Orthorhombic Co3Tc from first principles

This crystal was modelled from Tc (P63/mmc) by replacing 75% of the Tc by Co in an ordered pattern.

Method
We optimised the atoms and lattice with plane-wave PBE in VASP, keeping the symmetry. For comparison we relaxed it with the machine-learned potential MACE-MPA-0.

Computing times, on virtual CPUs of a shared server
Method | k-points | One run
PBE (VASP) | 14×14×14 | 2.8 min on 6 CPUs
MACE-MPA-0 | n/a | under 1 s on 1 CPU
One run is the wall time to compute the 4-atom cell from scratch, at fixed geometry with those k-points, plus any analysis of its bands, orbitals and charges, which differs between methods.

The plasma energy is the unscreened one, from the bands' slopes on the Fermi surface, which was sampled on a fine grid of its own, and not on the k-mesh. It is not the plasmon's energy, which is shifted by transitions between bands. Among metals that have been measured, Drude fits to optical data mostly come within 10% of such values for simple and noble metals. They are up to about 40% lower for transition metals and their compounds, and lower still for strongly correlated ones. The mean over directions is a root mean square. Bulk Co3Tc was computed with parallel spins. At its relaxed geometry under PBE, one antiparallel start ends about 55 meV per magnetic atom higher, and no other order was tried.

Properties
Method | Formation energy (eV/atom) | Spin moment per atom (μB) | Volume per atom (Å³) | Drude plasma energy (mean over directions), in eV
PBE | 0.083 | 0.71 | 11.53 | 5.05
MACE-MPA-0 | 0.095 | n/a | 11.67 | n/a

It has no band gap in PBE, and the states at the Fermi level are mainly Co d. In Quantum ESPRESSO, PBE gives a spin moment per atom of 0.77 μB.

Stability
At 0 K, MACE-MPA-0 finds no imaginary vibration in a supercell of 64 atoms. In PBE it is unstable against its elements.

Structure
The crystal is orthorhombic (Imm2). Its primitive cell in fractional coordinates:
a, b, c = 2.57, 4.409, 4.803 Å; α, β, γ = 117.32°, 74.48°, 90°
Co 0.1293 0.2012 0.7415
Co 0.6207 0.7098 0.7585
Co 0.875 0.7921 0.25
Tc 0.375 0.2969 0.25